Relaxed structures: SnGeSSe

Shear strain was applied to SnGeSSe between [010] and [100]. The strain is the decrease of the right angle between them, in hundredths of a radian. Indices refer to the conventional cell of the ordered crystal (Pm). Only the atoms relaxed in the strained cells.

SnGeSSe (Pm), +0.75% shear strain between [010] and [100], relaxed in rev-vdW-DF2 (VASP):
8
Lattice="0.0166 4.4246 -0.0001 -3.9351 -0.0148 0 0.0001 0.0176 11.0733" pbc="T T T"
Sn -1.968 0.371 1.252
Se -0.003 2.319 1.539
S -1.979 0.108 3.887
Sn 0.01 2.772 4.311
Ge -1.959 1.735 7.012
Se -3.924 0.013 7.187
S -1.95 2.215 9.39
Ge -3.918 3.751 9.714

SnGeSSe (Pm), +1.5% shear strain between [010] and [100], relaxed in rev-vdW-DF2 (VASP):
8
Lattice="0.0332 4.4246 -0.0001 -3.9351 -0.0295 0 0.0001 0.0176 11.0733" pbc="T T T"
Sn -1.968 0.364 1.251
Se -0.006 2.319 1.539
S -1.99 0.101 3.887
Sn -3.914 2.743 4.312
Ge -1.952 1.727 7.012
Se -3.913 -0.002 7.188
S -1.932 2.208 9.39
Ge -3.902 3.736 9.714

SnGeSSe (Pm), +2.25% shear strain between [010] and [100], relaxed in rev-vdW-DF2 (VASP):
8
Lattice="0.0498 4.4246 -0.0001 -3.9351 -0.0443 0 0.0002 0.0176 11.0733" pbc="T T T"
Sn -1.968 0.358 1.25
Se -0.009 2.319 1.54
S -2.001 0.093 3.885
Sn -3.902 2.729 4.312
Ge -1.943 1.72 7.012
Se -3.902 -0.017 7.188
S -1.914 2.2 9.39
Ge -3.885 3.721 9.715
